Relaxed structures: InN

In InN, one N atom in 16 was replaced by P or Se. All runs used one cell of 32 atoms, in which the atoms and the lattice relaxed.

InN (F-43m), relaxed in vdW-DF2 (VASP):
{"group": "F-43m", "cell": {"a": 5.159}, "sites": [["In", "4a", 0, 0, 0], ["N", "4c", 0.25, 0.25, 0.25]]}

P substituting for N in InN (F-43m), 1 in 16, relaxed in r2SCAN (our DFT code):
{"group": "I-43m", "cell": {"a": 10.105}, "sites": [["In", "8c", 0.1401, 0.1401, 0.8599], ["In", "24g", 0.1221, 0.1221, 0.3738], ["N", "6b", 0, 0, 0.5], ["N", "24g", 0.0003, 0.255, 0.745], ["P", "2a", 0, 0, 0]]}

P substituting for N in InN (F-43m), 1 in 16, relaxed in PBEsol (our DFT code):
{"group": "I-43m", "cell": {"a": 10.078}, "sites": [["In", "8c", 0.14, 0.14, 0.86], ["In", "24g", 0.1221, 0.1221, 0.3738], ["N", "6b", 0, 0, 0.5], ["N", "24g", 0.0002, 0.255, 0.745], ["P", "2a", 0, 0, 0]]}

P substituting for N in InN (F-43m), 1 in 16, relaxed in vdW-DF2 (VASP):
{"group": "I-43m", "cell": {"a": 10.433}, "sites": [["In", "8c", 0.1391, 0.1391, 0.8609], ["In", "24g", 0.1224, 0.1224, 0.3744], ["N", "6b", 0, 0, 0.5], ["N", "24g", 0.0005, 0.2545, 0.7455], ["P", "2a", 0, 0, 0]]}

Se substituting for N in InN (F-43m), 1 in 16, relaxed in r2SCAN (our DFT code):
{"group": "I-43m", "cell": {"a": 10.143}, "sites": [["In", "8c", 0.1475, 0.1475, 0.8525], ["In", "24g", 0.1216, 0.1216, 0.3743], ["N", "6b", 0, 0, 0.5], ["N", "24g", 0.0002, 0.2548, 0.2548], ["Se", "2a", 0, 0, 0]]}

Se substituting for N in InN (F-43m), 1 in 16, relaxed in PBEsol (our DFT code):
{"group": "I-43m", "cell": {"a": 10.115}, "sites": [["In", "8c", 0.1474, 0.1474, 0.8526], ["In", "24g", 0.1216, 0.1216, 0.3743], ["N", "6b", 0, 0, 0.5], ["N", "24g", 0.0004, 0.2549, 0.2549], ["Se", "2a", 0, 0, 0]]}

Se substituting for N in InN (F-43m), 1 in 16, relaxed in vdW-DF2 (VASP):
{"group": "I-43m", "cell": {"a": 10.478}, "sites": [["In", "8c", 0.1468, 0.1468, 0.8532], ["In", "24g", 0.1216, 0.1216, 0.3746], ["N", "6b", 0, 0, 0.5], ["N", "24g", 0.0003, 0.2547, 0.7453], ["Se", "2a", 0, 0, 0]]}
